Crystal record: Zr2N2Te (P-3m1)

This crystal was modelled from Zr2N2Te (P63/mmc; itself a constructed crystal) by relaxing it anew from a structure of space group P-3m1.

VASP relaxed the cell in r2SCAN, with PBE PAW potentials (N, Zr_sv, Te), a 520 eV cutoff, Gaussian smearing of 0.1 eV. A copy was also relaxed with PBEsol (GPAW) and the machine-learned potential PET-OMAD-S.

Computing times, on virtual CPUs of a shared AMD EPYC server
Method | k-points | One run
r2SCAN (VASP) | 12×12×6 | not given
PBEsol (GPAW) | 12×12×6 | 2.4 min on 4 CPUs
SCAN (VASP) | 12×12×6 | not given
SCAN+rVV10 (VASP) | 12×12×6 | not given
HSE06 (VASP) | 12×12×6 | not given
PET-OMAD-S | n/a | under 1 s on 1 CPU
One run is the wall time to compute the 5-atom cell from scratch, at fixed geometry with those k-points, plus any analysis of its bands, orbitals and charges, which differs between methods. HSE06 (VASP) takes its exact exchange from every second k-point along each axis.

The density of states is a broadened average over interpolated bands, and can be 20% or more from the value at the Fermi level itself.

Property | r2SCAN | PBEsol | PET-OMAD-S
Formation energy (eV/atom) | −1.689 | −1.556 | −1.566
Volume per atom (Å³) | 16.80 | 16.26 | 16.40
Bulk modulus (GPa) | n/a | n/a | 135
Density of states at E_F (states/eV per atom) | 0.11 | 0.14 | n/a

It has no band gap in r2SCAN, and the states at the Fermi level are mainly Zr d and Te p. It has none in HSE06 either.

At 0 K, PET-OMAD-S finds no imaginary vibration in a supercell of 20 atoms. In r2SCAN another structure, of space group P63/mmc, lies 6 meV/atom lower.

{"space_group": "P-3m1 (No. 164)", "abc_angstrom": [3.698, 3.698, 7.092], "angles": [90, 90, 120], "sites": [["N", "2d", 0.6667, 0.3333, 0.3749], ["Zr", "2d", 0.3333, 0.6667, 0.3198], ["Te", "1a", 0, 0, 0]]}